Relaxed structures: Pb2HfTiO6

Biaxial strain was applied to Pb2HfTiO6 in the (001) plane. Positive strain is tensile. The atoms and the rest of the lattice relaxed, so that the only stress is the imposed one.

Pb2HfTiO6 (P4mm), relaxed in LDA (VASP):
{"group": "P4mm", "cell": {"a": 5.587, "c": 4.141}, "sites": [["Hf", "1a", 0, 0, 0.5139], ["O", "1a", 0, 0, 0.9909], ["O", "1b", 0.5, 0.5, 0.9596], ["O", "4d", 0.2574, 0.2574, 0.4501], ["Pb", "2c", 0, 0.5, 0.0724], ["Ti", "1b", 0.5, 0.5, 0.5325]]}

Pb2HfTiO6 (P4mm), -1.5% biaxial strain in the (001) plane, relaxed in LDA (VASP):
{"group": "P4mm", "cell": {"a": 5.503, "c": 4.225}, "sites": [["Hf", "1a", 0, 0, 0.5244], ["O", "1a", 0, 0, 0.9909], ["O", "1b", 0.5, 0.5, 0.9559], ["O", "4d", 0.2575, 0.2575, 0.4463], ["Pb", "2c", 0, 0.5, 0.0738], ["Ti", "1b", 0.5, 0.5, 0.5382]]}

Pb2HfTiO6 (P4mm), +1.5% biaxial strain in the (001) plane, relaxed in LDA (VASP):
{"group": "P4mm", "cell": {"a": 5.67, "c": 4.083}, "sites": [["Hf", "1a", 0, 0, 0.5067], ["O", "1a", 0, 0, 0.9897], ["O", "1b", 0.5, 0.5, 0.9607], ["O", "4d", 0.2571, 0.2571, 0.4521], ["Pb", "2c", 0, 0.5, 0.0745], ["Ti", "1b", 0.5, 0.5, 0.5276]]}

Pb2HfTiO6 (P4mm), +3% biaxial strain in the (001) plane, relaxed in LDA (VASP):
{"group": "P4mm", "cell": {"a": 5.754, "c": 4.039}, "sites": [["Hf", "1a", 0, 0, 0.5016], ["O", "1a", 0, 0, 0.9883], ["O", "1b", 0.5, 0.5, 0.9605], ["O", "4d", 0.2569, 0.2569, 0.4527], ["Pb", "2c", 0, 0.5, 0.0788], ["Ti", "1b", 0.5, 0.5, 0.5234]]}

Pb2HfTiO6 (P4mm), +3% biaxial strain in the (001) plane, other dimensions held, relaxed in LDA (VASP):
{"group": "P4mm", "cell": {"a": 5.754, "c": 4.141}, "sites": [["Hf", "1a", 0, 0, 0.5064], ["O", "1a", 0, 0, 0.9853], ["O", "1b", 0.5, 0.5, 0.9507], ["O", "4d", 0.2567, 0.2567, 0.4492], ["Pb", "2c", 0, 0.5, 0.0877], ["Ti", "1b", 0.5, 0.5, 0.5276]]}
